Crystal record: Cs2KAg3O6 (C2/m)

Cs2KAg3O6 was built from RbAgO2 (Pmmm) by replacing 33.3% of the Rb by K in an ordered pattern, then rearranging the K and Rb atoms into a pattern of space group C2/m, then replacing Rb by Cs.

How was it computed?
The geometry is from r2SCAN (VASP, 520 eV cutoff) under symmetry constraints. Single-point runs followed with the hybrid HSE06 (VASP). Values from PBEsol (VASP) follow a separate relaxation.

Computing times, on virtual CPUs of a shared Intel Xeon server
Method | k-points | One run
r2SCAN (VASP) | 3×3×3 | not given
r2SCAN (GPAW) | 3×3×3 | 39 min on 8 CPUs
PBEsol (VASP) | 3×3×3 | not given
r2SCAN+D4 (VASP) | 3×3×3 | not given
DSH (VASP) | 2×2×2 | not given
HSE06 (VASP) | 2×2×2 | not given
One run is the wall time to compute the 24-atom cell from scratch, at fixed geometry with those k-points, plus any analysis of its bands, orbitals and charges, which differs between methods. One run of DSH (VASP) leaves out the run for its permittivity.

Where are the atoms?
The crystal is monoclinic, C2/m (No. 12), with a = 10.013 Å, b = 12.120 Å, c = 8.422 Å, β = 119.8°. Its sites are O 8j (0.4134, 0.1430, 0.169), 8j (0.4223, 0.3579, 0.155), 8j (0.2511, 0.1434, 0.493); K 4i (0.1585, 0, 0.161); Cs 4i (0.6694, 0, 0.161), 2c (0, 0, 1/2), 2d (0, 1/2, 1/2); Ag 4e (1/4, 1/4, 0), 8j (0.0838, 0.2503, 0.331).

What is known of its stability?
At 0 K, the machine-learned potential MACE-MPA-0 finds it unstable against strain.

What does the calculation predict?
Property | Method and value
Band gap (eV) | r2SCAN gives 0.95, HSE06 gives 2.21, PBEsol gives 0.67
Formation energy (eV/atom) | r2SCAN gives −0.732, PBEsol gives −0.690
Volume per atom (Å³) | r2SCAN gives 18.48, PBEsol gives 18.06

In r2SCAN the gap is indirect; the valence edge is mainly O p and Ag d; the conduction edge is mainly O p and Ag d. The hybrid DSH in the program VASP disagrees on the band gap, giving 3.14 eV. The machine-learned potential MACE-MPA-0 disagrees on the volume per atom, giving 20.45 Å³. TASK in the program GPAW has no result, as it didn't converge within the allowed steps.